Crystal record: BiTi2SbO6 (Cm)

BiTi2SbO6 was derived from BiMn2SbO6 (Cm; itself made from BiFeO3 by substitution) by replacing Mn by Ti.

Method
The geometry is from PBE (VASP, 520 eV cutoff) under symmetry constraints. Single-point runs followed with SCAN (VASP). Values from the machine-learned potential PET-OMat-S follow a separate relaxation.

Computing times, on virtual CPUs of a shared server
Method | k-points | One run
PBE (VASP) | 9×9×4 | 3.6 min on 8 CPUs
SCAN (VASP) | 9×9×4 | 9.4 min on 12 CPUs
PET-OMat-S | n/a | under 1 s on 1 CPU
One run is the wall time to compute the 10-atom cell from scratch, at fixed geometry with those k-points, plus any analysis of its bands, orbitals and charges, which differs between methods.

The cell's proportions changed by 24% as it relaxed. A machine-learned potential finds that this structure, once disturbed, distorts and gains at least 89 meV per atom. PBE often misses the gap of magnetic compounds like this one. The spins were started parallel, and another order may lie lower.

Structure
data_BiTi2SbO6
_symmetry_space_group_name_H-M 'Cm'
_symmetry_Int_Tables_number 8
_cell_length_a 5.446
_cell_length_b 5.475
_cell_length_c 9.428
_cell_angle_alpha 90
_cell_angle_beta 91.81
_cell_angle_gamma 90
loop_
_atom_site_label
_atom_site_fract_x
_atom_site_fract_y
_atom_site_fract_z
O1 0.2943 0.2413 0.434
O2 0.1088 0 0.192
O3 0.3203 0.2506 0.9335
O4 0.0622 0 0.7024
Ti1 0.0365 0 0.5125
Ti2 0.075 0 0.0006
Sb1 0.4705 0 0.2976
Bi1 0.5635 0 0.7869

Properties
Property | Method and value
Formation energy (eV/atom) | PBE gives −2.011
Spin moment per atom (μB) | PBE gives 0.17, SCAN gives 0.18
Volume per atom (Å³) | PBE gives 14.05, PET-OMat-S gives 14.01
Bulk modulus (GPa) | PET-OMat-S gives 57

It has no band gap in PBE, and the states at the Fermi level are mainly Ti d.

Stability
At 0 K, PET-OMat-S finds it unstable, with imaginary vibration in a supercell of 40 atoms (down to 110i cm⁻¹).